Orthorhombic Be8Hf3Zr from first principles

Be8Hf3Zr was modelled from Be2Hf (P6/mmm) by replacing 25% of the Hf by Zr in an ordered pattern.

Our DFT code relaxed the cell in r2SCAN, with our DFT code's soft PAW datasets, plane waves to 500 eV, Gaussian smearing of 0.1 eV. A copy was also relaxed with the hybrid HSE06 (our DFT code), PBEsol (our DFT code) and the machine-learned potential PET-OMAD-S.

Computing times, on virtual CPUs of a shared AMD EPYC server
Method | k-points | One run
r2SCAN (our DFT code) | 7×7×7 | 69 s on 1 CPU
r2SCAN (VASP) | 7×7×7 | not given
PBEsol (our DFT code) | 7×7×7 | 41 s on 1 CPU
OFR2 (VASP) | 7×7×7 | not given
HSE06 (our DFT code) | 7×7×7 | 47 s on 8 CPUs
PET-OMAD-S | n/a | under 1 s on 1 CPU
One run is the wall time to compute the 12-atom cell from scratch, at fixed geometry with those k-points, plus any analysis of its bands, orbitals and charges, which differs between methods.

HSE06 tends to make a metal's bands too wide and its moments too large, so a GGA is often nearer to measurement. The density of states is a broadened average over interpolated bands, and can be 20% or more from the value at the Fermi level itself.

data_Be8Hf3Zr
_symmetry_space_group_name_H-M 'Fmmm'
_symmetry_Int_Tables_number 69
_cell_length_a 6.383
_cell_length_b 7.572
_cell_length_c 13.111
_cell_angle_alpha 90
_cell_angle_beta 90
_cell_angle_gamma 90
loop_
_atom_site_label
_atom_site_fract_x
_atom_site_fract_y
_atom_site_fract_z
Be1 0.25 0.25 0.0838
Be2 0.255 0 0.1672
Zr1 0 0 0
Hf1 0 0.25 0.25
Hf2 0 0 0.5

Formation energy (eV/atom): r2SCAN gives −0.197, HSE06 gives −0.197, PBEsol gives −0.164, PET-OMAD-S gives −0.157
Volume per atom (Å³): r2SCAN gives 13.20, HSE06 gives 13.21, PBEsol gives 12.95, PET-OMAD-S gives 12.98
Bulk modulus (GPa): PBEsol gives 129, PET-OMAD-S gives 114
Density of states within 0.4 eV of E_F (states/eV per atom): r2SCAN gives 0.54, HSE06 gives 0.44, PBEsol gives 0.61
Shear modulus (GPa): PBEsol gives 104, PET-OMAD-S gives 82
Debye temperature from elasticity (K): PBEsol gives 521, PET-OMAD-S gives 465

It has no band gap in r2SCAN, and the states at the Fermi level are mainly Hf d and Be p. It has none in HSE06 either.

At 0 K, PBEsol finds no imaginary vibration at the zone centre, though PET-OMAD-S finds it unstable, with imaginary vibration at the zone centre (down to 125i cm⁻¹).